Relaxed structures: Ru

Biaxial strain was applied to pure Ru in the (0001) plane. Positive strain is tensile. The atoms and the rest of the lattice relaxed, so that the only stress is the imposed one.

Ru (P63/mmc), -1% biaxial strain in the (0001) plane, relaxed in PBEsol (GPAW):
{"group": "P6_3/mmc", "cell": {"a": 2.661, "c": 4.272}, "sites": [["Ru", "2c", "1/3", "2/3", 0.25]]}

Ru (P63/mmc), -0.5% biaxial strain in the (0001) plane, relaxed in PBEsol (GPAW):
{"group": "P6_3/mmc", "cell": {"a": 2.675, "c": 4.261}, "sites": [["Ru", "2c", "1/3", "2/3", 0.25]]}

Ru (P63/mmc), +0.5% biaxial strain in the (0001) plane, relaxed in PBEsol (GPAW):
{"group": "P6_3/mmc", "cell": {"a": 2.702, "c": 4.237}, "sites": [["Ru", "2c", "1/3", "2/3", 0.25]]}

Ru (P63/mmc), +1% biaxial strain in the (0001) plane, relaxed in PBEsol (GPAW):
{"group": "P6_3/mmc", "cell": {"a": 2.715, "c": 4.225}, "sites": [["Ru", "2c", "1/3", "2/3", 0.25]]}

Ru (P63/mmc), +1% biaxial strain in the (0001) plane, other dimensions held, relaxed in PBEsol (GPAW):
{"group": "P6_3/mmc", "cell": {"a": 2.715, "c": 4.249}, "sites": [["Ru", "2c", "1/3", "2/3", 0.25]]}
